Relaxed structures: La4N2O3

In La4N2O3, every La atom was replaced by Sc or Lu. Each began in the structure of La4N2O3, and the atoms and the lattice relaxed within its symmetry.

La4N2O3 (C2/m), relaxed in r2SCAN:
{"group": "C2/m", "cell": {"a": 12.207, "b": 3.697, "c": 9.391, "beta": 124.72}, "sites": [["La", "4i", 0.0811, 0.5, 0.8843], ["La", "4i", 0.2494, 0.5, 0.664], ["N", "4i", 0.1398, 0.5, 0.3576], ["O", "2a", 0, 0, 0], ["O", "4i", 0.1887, 0, 0.8299]]}

Sc4N2O3 (C2/m), relaxed in r2SCAN:
{"group": "C2/m", "cell": {"a": 10.375, "b": 3.153, "c": 8.043, "beta": 122.0}, "sites": [["N", "4i", 0.123, 0.5, 0.3664], ["O", "2a", 0, 0, 0], ["O", "4i", 0.1959, 0, 0.8236], ["Sc", "4i", 0.0822, 0.5, 0.8786], ["Sc", "4i", 0.2363, 0, 0.3308]]}

Lu4N2O3 (C2/m), relaxed in PBEsol:
{"group": "C2/m", "cell": {"a": 10.867, "b": 3.302, "c": 8.464, "beta": 122.2}, "sites": [["Lu", "4i", 0.082, 0.5, 0.8816], ["Lu", "4i", 0.242, 0, 0.3342], ["N", "4i", 0.1273, 0.5, 0.3641], ["O", "2a", 0, 0, 0], ["O", "4i", 0.1934, 0, 0.8249]]}

Lu4N2O3 (C2/m), held on the lattice of La4N2O3, relaxed in r2SCAN:
{"group": "C2/m", "cell": {"a": 12.208, "b": 3.696, "c": 9.39, "beta": 124.71}, "sites": [["Lu", "4i", 0.0955, 0.5, 0.8896], ["Lu", "4i", 0.2118, 0, 0.3341], ["N", "4i", 0.1306, 0.5, 0.3622], ["O", "2a", 0, 0, 0], ["O", "4i", 0.1885, 0, 0.8566]]}

Lu4N2O3 (C2/m), held on the lattice of La4N2O3, relaxed in PBEsol:
{"group": "C2/m", "cell": {"a": 12.124, "b": 3.666, "c": 9.294, "beta": 124.96}, "sites": [["Lu", "4i", 0.0946, 0.5, 0.8887], ["Lu", "4i", 0.213, 0, 0.3331], ["N", "4i", 0.1309, 0.5, 0.3626], ["O", "2a", 0, 0, 0], ["O", "4i", 0.1878, 0, 0.8544]]}
